Monoclinic Hf3CrN4 from first principles

Hf3CrN4 was modelled from Ti3CrN4 (C2/m; itself made from TiN by substitution) by replacing Ti by Hf.

The DFT code relaxed the cell in PBEsol, with the DFT code's soft PAW datasets, plane waves to 420 eV, Gaussian smearing of 0.1 eV. That geometry also served for the hybrid HSE06 and r2SCAN. A copy was also relaxed with the machine-learned potential MACE-MPA-0.

Computing times, on virtual CPUs of a shared Intel Xeon (Granite Rapids) server
Method | k-points | One run
PBEsol | 13×13×8 | 2 min on 8 CPUs
r2SCAN | 13×13×8 | 2.4 min on 8 CPUs
HSE06 | 8×8×4 | 6.1 min on 16 CPUs
MACE-MPA-0 | n/a | under 1 s on 1 CPU
One run is the wall time to compute the 8-atom cell from scratch, at fixed geometry with those k-points, plus any analysis of its bands, orbitals and charges, which differs between methods.

The density of states is a broadened average over interpolated bands, and can be 20% or more from the value at the Fermi level itself. Bulk Hf3CrN4 was computed with parallel spins. At its relaxed geometry under PBEsol, the lower of two antiparallel starts ends within 15 meV per magnetic atom, so the true order is left open.

The crystal is monoclinic (C2/m). Its primitive cell in extended XYZ format, in Å:
8
Lattice="5.0977 -1.5758 -0.0123 5.0977 1.5758 -0.0123 -0.9395 0 5.3441" pbc="T T T"
N 8.846 0 0.642
N 3.236 0 3.335
N 0.41 0 4.678
N 6.02 0 1.984
Hf 7.014 0 4.046
Hf 2.242 0 1.273
Hf -0.47 0 2.672
Cr 5.098 0 -0.012

Property | Method and value
Formation energy (eV/atom) | PBEsol gives −1.505, MACE-MPA-0 gives −1.436
Spin moment per atom (μB) | PBEsol gives 0.10, HSE06 gives 0.23, r2SCAN gives 0.19
Volume per atom (Å³) | PBEsol gives 10.73, MACE-MPA-0 gives 11.02
Bulk modulus (GPa) | MACE-MPA-0 gives 216
Density of states at E_F (states/eV per atom) | PBEsol gives 0.26, r2SCAN gives 0.38

It has no band gap in PBEsol, and the states at the Fermi level are mainly Cr d and Hf d.

At 0 K, MACE-MPA-0 finds no imaginary vibration in a supercell of 64 atoms.